Relaxed structures: Au2InSnSb2

In Au2InSnSb2, every Sn atom was replaced by Cu or Pd. Each began in the structure of Au2InSnSb2, and the atoms and the lattice relaxed within its symmetry.

Au2InSnSb2 (R3m), relaxed in PBEsol (our DFT code):
{"group": "R3m", "cell": {"a": 4.684, "c": 23.635}, "sites": [["Au", "3a", 0, 0, 0.0028], ["Au", "3a", 0, 0, 0.4978], ["In", "3a", 0, 0, 0.1243], ["Sb", "3a", 0, 0, 0.625], ["Sb", "3a", 0, 0, 0.8731], ["Sn", "3a", 0, 0, 0.3771]]}

Au2InSnSb2 (R3m), relaxed in OFR2 (VASP) (doubtful: it relaxed to a cell whose proportions differ from the given one's by over 8%):
{"group": "R3m", "cell": {"a": 4.497, "c": 25.966}, "sites": [["Au", "3a", 0, 0, 0.5073], ["Au", "3a", 0, 0, 0.9917], ["In", "3a", 0, 0, 0.8781], ["Sb", "3a", 0, 0, 0.1293], ["Sb", "3a", 0, 0, 0.3732], ["Sn", "3a", 0, 0, 0.6205]]}

Au2InSnSb2 (R3m), relaxed in HSE06 (our DFT code):
{"group": "R3m", "cell": {"a": 4.719, "c": 23.797}, "sites": [["Au", "3a", 0, 0, 0.5021], ["Au", "3a", 0, 0, 0.9971], ["In", "3a", 0, 0, 0.8755], ["Sb", "3a", 0, 0, 0.1273], ["Sb", "3a", 0, 0, 0.3748], ["Sn", "3a", 0, 0, 0.6232]]}

Au2InCuSb2 (R3m), unstable to distortion according to a learned potential, relaxed in r2SCAN (VASP):
{"group": "R3m", "cell": {"a": 4.504, "c": 23.634}, "sites": [["Au", "3a", 0, 0, 0.5073], ["Au", "3a", 0, 0, 0.9962], ["Cu", "3a", 0, 0, 0.6248], ["In", "3a", 0, 0, 0.8834], ["Sb", "3a", 0, 0, 0.1276], ["Sb", "3a", 0, 0, 0.3607]]}

Au2InCuSb2 (R3m), unstable to distortion according to a learned potential, relaxed in HSE06 (our DFT code):
{"group": "R3m", "cell": {"a": 4.578, "c": 22.768}, "sites": [["Au", "3a", 0, 0, 0.0004], ["Au", "3a", 0, 0, 0.4966], ["Cu", "3a", 0, 0, 0.3741], ["In", "3a", 0, 0, 0.1179], ["Sb", "3a", 0, 0, 0.639], ["Sb", "3a", 0, 0, 0.8719]]}

Au2InPdSb2 (R3m), unstable to distortion according to a learned potential, relaxed in r2SCAN (VASP):
{"group": "R3m", "cell": {"a": 4.642, "c": 22.31}, "sites": [["Au", "3a", 0, 0, 0.5026], ["Au", "3a", 0, 0, 0.9944], ["In", "3a", 0, 0, 0.1155], ["Pd", "3a", 0, 0, 0.3731], ["Sb", "3a", 0, 0, 0.6455], ["Sb", "3a", 0, 0, 0.869]]}

Au2InPdSb2 (R3m), unstable to distortion according to a learned potential, relaxed in OFR2 (VASP):
{"group": "R3m", "cell": {"a": 4.616, "c": 22.105}, "sites": [["Au", "3a", 0, 0, 0.5023], ["Au", "3a", 0, 0, 0.9949], ["In", "3a", 0, 0, 0.1159], ["Pd", "3a", 0, 0, 0.373], ["Sb", "3a", 0, 0, 0.6447], ["Sb", "3a", 0, 0, 0.8692]]}

Au2InPdSb2 (R3m), unstable to distortion according to a learned potential, relaxed in HSE06 (our DFT code):
{"group": "R3m", "cell": {"a": 4.653, "c": 22.083}, "sites": [["Au", "3a", 0, 0, 0.5054], ["Au", "3a", 0, 0, 0.9926], ["In", "3a", 0, 0, 0.1148], ["Pd", "3a", 0, 0, 0.3736], ["Sb", "3a", 0, 0, 0.646], ["Sb", "3a", 0, 0, 0.8676]]}
